Computed properties of Cs5ClI4 (I4/m)

Cs5ClI4 was built from Cs5ClBr4 (I4/m; itself made from K5ClBr4 by substitution) by replacing Br by I.

The geometry is from PBEsol (GPAW, 450 eV cutoff) under symmetry constraints. Single-point runs followed with the hybrid PBE0@PBE (GPAW). Values from the machine-learned potential SevenNet-0 follow a separate relaxation.

Computing times, on virtual CPUs of a shared server
Method | k-points | One run
PBEsol (GPAW) | 4×4×4 | 3.4 min on 2 CPUs
PBE0@PBE (GPAW) | 3×3×3 | 3.5 min on 6 CPUs
SevenNet-0 | n/a | under 1 s on 1 CPU
One run is the wall time to compute the 10-atom cell from scratch, at fixed geometry with those k-points, plus any analysis of its bands, orbitals and charges, which differs between methods.

Spin-orbit coupling is left out of the properties listed below, though the crystal holds I. The formation energy's elemental references include the I2 molecule.

data_Cs5ClI4
_symmetry_space_group_name_H-M 'I4/m'
_symmetry_Int_Tables_number 87
_cell_length_a 11.832
_cell_length_b 11.832
_cell_length_c 7.537
_cell_angle_alpha 90
_cell_angle_beta 90
_cell_angle_gamma 90
loop_
_atom_site_label
_atom_site_fract_x
_atom_site_fract_y
_atom_site_fract_z
Cl1 0 0 0.5
I1 0.0931 0.3017 0
Cs1 0.4057 0.2187 0
Cs2 0 0 0

Band gap (eV): PBEsol gives 3.93, PBE0@PBE gives 5.73
Formation energy (eV/atom): PBEsol gives −1.769, SevenNet-0 gives −1.743
Volume per atom (Å³): PBEsol gives 52.76, SevenNet-0 gives 56.21
Bulk modulus (GPa): SevenNet-0 gives 10
Harmonic-mean electron mass (m_e): PBEsol gives 0.350

In PBEsol the gap is direct; the valence edge is mainly I p; the conduction edge is mainly I s and Cs s.

At 0 K, SevenNet-0 finds no imaginary vibration at the zone centre.